Tetragonal BaLaS2Cl from first principles

This crystal was derived from BaLaSe2F (P4/nmm) by replacing Se by S, then replacing F by Cl.

We optimised the atoms and lattice with plane-wave r2SCAN in VASP, keeping the symmetry. We then ran the hybrid HSE06 (VASP) on the result. For comparison we relaxed it with PBEsol (GPAW).

Computing times, on virtual CPUs of a shared Intel Xeon server
Method | k-points | One run
r2SCAN (VASP) | 7×7×2 | not given
r2SCAN (GPAW) | 7×7×2 | 27 min on 8 CPUs
PBEsol (GPAW) | 7×7×2 | 5.8 min on 4 CPUs
revPBE0 (VASP) | 4×4×1 | not given
HSE06 (VASP) | 4×4×1 | not given
One run is the wall time to compute the 10-atom cell from scratch, at fixed geometry with those k-points, plus any analysis of its bands, orbitals and charges, which differs between methods.

The formation energy's elemental references include the S8 molecule.

The crystal is tetragonal (P4/nmm). Its primitive cell in JSON:
{"lattice_angstrom": [[4.4116, 0.0, 0.0], [0.0, 4.4116, 0.0], [0.0, 0.0, 15.1293]], "species": ["Cl", "Cl", "S", "S", "S", "S", "Ba", "Ba", "La", "La"], "fractional": [[0.0, 0.0, 0.0], [0.5, 0.5, 0.0], [0.5, 0.0, 0.4095], [0.0, 0.5, 0.5905], [0.5, 0.0, 0.7823], [0.0, 0.5, 0.2177], [0.5, 0.0, 0.1368], [0.0, 0.5, 0.8632], [0.5, 0.0, 0.6114], [0.0, 0.5, 0.3886]]}

Ba has 4 Cl at 3.02 and 4 S at 3.35 Å; La has 6 S at 2.59 to 3.14 Å.

Property | r2SCAN | HSE06 | PBEsol
Band gap (eV) | 0.21 | 0.83 | 0.00
Formation energy (eV/atom) | −2.443 | n/a | −2.138
Volume per atom (Å³) | 29.45 | n/a | 28.01

revPBE0 typically makes a semiconductor's gap 0.6 eV too wide. The hybrid revPBE0 in the program VASP disagrees on the band gap, giving 1.58 eV.

At 0 K, the machine-learned potential PET-MAD-S 1.6 finds no imaginary vibration in a supercell of 40 atoms.